Relaxed structures: LiPt

In LiPt, every Pt atom was replaced by Cu, Pd or Ag. Each began in the structure of LiPt, and the atoms and the lattice relaxed within its symmetry.

LiCu (Pm-3m), unstable to distortion according to a learned potential, relaxed in PBE (VASP):
{"group": "Pm-3m", "cell": {"a": 2.951}, "sites": [["Cu", "1b", 0.5, 0.5, 0.5], ["Li", "1a", 0, 0, 0]]}

LiAg (Pm-3m), held on the lattice of LiPt, relaxed in PBE (VASP):
{"group": "Pm-3m", "cell": {"a": 2.95}, "sites": [["Ag", "1b", 0.5, 0.5, 0.5], ["Li", "1a", 0, 0, 0]]}
